Relaxed structures: Hg8SeS3Te4

In Hg8SeS3Te4, every Hg atom was replaced by Zn or Cd. Each began in the structure of Hg8SeS3Te4, and the atoms and the lattice relaxed within its symmetry.

Zn8SeS3Te4 (C2), relaxed in PBEsol (VASP):
{"group": "C2", "cell": {"a": 8.133, "b": 11.448, "c": 8.135, "beta": 90.0}, "sites": [["S", "2b", 0, 0, 0.5], ["S", "4c", 0.2487, 0.2501, 0.7459], ["Se", "2a", 0, 0.5001, 0], ["Te", "2a", 0, 0.0003, 0], ["Te", "2b", 0, 0.4995, 0.5], ["Te", "4c", 0.2498, 0.25, 0.2513], ["Zn", "4c", 0.0195, 0.1245, 0.7296], ["Zn", "4c", 0.0214, 0.6288, 0.2387], ["Zn", "4c", 0.2303, 0.8764, 0.4812], ["Zn", "4c", 0.2376, 0.3703, 0.9781]]}

Cd8SeS3Te4 (C2), relaxed in PBEsol (VASP):
{"group": "C2", "cell": {"a": 8.764, "b": 12.333, "c": 8.766, "beta": 90.01}, "sites": [["Cd", "4c", 0.0176, 0.1249, 0.7318], ["Cd", "4c", 0.0186, 0.6281, 0.2398], ["Cd", "4c", 0.232, 0.8764, 0.4833], ["Cd", "4c", 0.2393, 0.3706, 0.9806], ["S", "2b", 0, 0.0003, 0.5], ["S", "4c", 0.249, 0.25, 0.7461], ["Se", "2a", 0, 0.4997, 0], ["Te", "2a", 0, 0.0008, 0], ["Te", "2b", 0, 0.4991, 0.5], ["Te", "4c", 0.2496, 0.25, 0.2514]]}

Cd8SeS3Te4 (C2), held on the lattice of Hg8SeS3Te4, relaxed in r2SCAN (VASP):
{"group": "C2", "cell": {"a": 8.904, "b": 12.529, "c": 8.904, "beta": 90.01}, "sites": [["Cd", "4c", 0.0176, 0.1249, 0.7319], ["Cd", "4c", 0.0183, 0.628, 0.2397], ["Cd", "4c", 0.2322, 0.8763, 0.4831], ["Cd", "4c", 0.2392, 0.3708, 0.9811], ["S", "2b", 0, 0.0003, 0.5], ["S", "4c", 0.2493, 0.25, 0.7466], ["Se", "2a", 0, 0.4998, 0], ["Te", "2a", 0, 0.0006, 0], ["Te", "2b", 0, 0.4992, 0.5], ["Te", "4c", 0.2496, 0.25, 0.2516]]}

Cd8SeS3Te4 (C2), held on the lattice of Hg8SeS3Te4, relaxed in PBEsol (VASP):
{"group": "C2", "cell": {"a": 8.831, "b": 12.402, "c": 8.832, "beta": 90.01}, "sites": [["Cd", "4c", 0.0175, 0.1249, 0.7319], ["Cd", "4c", 0.0184, 0.628, 0.2399], ["Cd", "4c", 0.2321, 0.8763, 0.4835], ["Cd", "4c", 0.2394, 0.3707, 0.9807], ["S", "2b", 0, 0.0003, 0.5], ["S", "4c", 0.2491, 0.25, 0.7462], ["Se", "2a", 0, 0.4998, 0], ["Te", "2a", 0, 0.0007, 0], ["Te", "2b", 0, 0.4991, 0.5], ["Te", "4c", 0.2497, 0.25, 0.2513]]}
